Tetragonal MgSn2S2Se from first principles

This crystal was derived from MgPb2S2Se (I4mm; itself made from PbS by substitution) by replacing Pb by Sn.

How was it computed?
The geometry is from r2SCAN (VASP, 450 eV cutoff) under symmetry constraints. Single-point runs followed with the hybrid HSE06 (VASP). Values from PBEsol (VASP) follow a separate relaxation.

Computing times, on virtual CPUs of a shared AMD EPYC server
Method | k-points | One run
r2SCAN (VASP) | 9×9×9 | 4.5 min on 2 CPUs
PBEsol (VASP) | 9×9×9 | 2.8 min on 1 CPU
M06-2X (VASP) | 5×5×5 | 7.8 min on 16 CPUs
HSE06 (VASP) | 8×8×8 | 19 min on 16 CPUs
One run is the wall time to compute the 6-atom cell from scratch, at fixed geometry with those k-points, plus any analysis of its bands, orbitals and charges, which differs between methods. HSE06 (VASP) takes its exact exchange from every second k-point along each axis.

A machine-learned potential finds that this structure, once disturbed, distorts and gains at least 30 meV per atom. The formation energy's elemental references include the S8 molecule.

Where are the atoms?
The crystal is tetragonal (I4mm). Its primitive cell in extended XYZ format, in Å:
6
Lattice="0 -4.0942 0 -4.0942 0 0 2.0471 -2.0471 -8.6868" pbc="T T T"
Mg 0 -4.094 -5.733
S 0 -4.094 -3.272
S -2.047 -2.047 -5.785
Se 0 -4.094 -8.345
Sn -2.047 -2.047 -8.496
Sn -2.047 -2.047 -3.117

Mg has 5 S at 2.46 to 2.90 and 1 Se at 2.61 Å.

What does the calculation predict?
Band gap (eV): r2SCAN gives 0.51, HSE06 gives 0.71, PBEsol gives 0.00
Formation energy (eV/atom): r2SCAN gives −0.745, PBEsol gives −0.710
Volume per atom (Å³): r2SCAN gives 24.27, PBEsol gives 23.22
Harmonic-mean hole mass (m_e): r2SCAN gives 0.15

In r2SCAN the gap is direct; the valence edge is mainly Se p and Sn s; the conduction edge is mainly Sn p. M06-2X typically makes a semiconductor's gap 2.3 eV too wide. The hybrid M06-2X in the program VASP disagrees on the band gap, giving 2.40 eV.

What is known of its stability?
At 0 K, the machine-learned potential PET-OMAD-S finds it unstable, with imaginary vibration at the zone centre (down to 66i cm⁻¹).